Relaxed structures: TaMo

One point defect at a time was put into TaMo: Ta vacancy; Mo vacancy. The perfect cell has 32 atoms. Its lattice was held, and the atoms relaxed.

A neutral Ta vacancy in TaMo (Cmmm), 32-atom cell, relaxed in PBEsol:
{"group": "Immm", "cell": {"a": 8.876, "b": 9.209, "c": 12.797}, "sites": [["Mo", "8k", 0.25, 0.25, 0.25], ["Mo", "8m", 0.2464, 0, 0.378], ["Mo", "8m", 0.2472, 0.5, 0.3742], ["Mo", "8n", 0.2482, 0.2506, 0], ["Ta", "2a", 0, 0, 0], ["Ta", "2b", 0, 0.5, 0.5], ["Ta", "2d", 0, 0.5, 0], ["Ta", "4i", 0, 0, 0.2489], ["Ta", "4j", 0, 0.5, 0.2503], ["Ta", "8l", 0, 0.2418, 0.379], ["Ta", "8l", 0, 0.2507, 0.1266]]}

A neutral Mo vacancy in TaMo (Cmmm), 32-atom cell, relaxed in PBEsol:
{"group": "Immm", "cell": {"a": 8.876, "b": 9.209, "c": 12.797}, "sites": [["Mo", "2b", 0, 0.5, 0.5], ["Mo", "2c", 0, 0, 0.5], ["Mo", "2d", 0, 0.5, 0], ["Mo", "4i", 0, 0, 0.2503], ["Mo", "4j", 0, 0.5, 0.2519], ["Mo", "8l", 0, 0.2478, 0.1247], ["Mo", "8l", 0, 0.2502, 0.375], ["Ta", "8k", 0.25, 0.25, 0.25], ["Ta", "8m", 0.2441, 0, 0.1224], ["Ta", "8m", 0.2472, 0.5, 0.1261], ["Ta", "8n", 0.2499, 0.2484, 0.5]]}
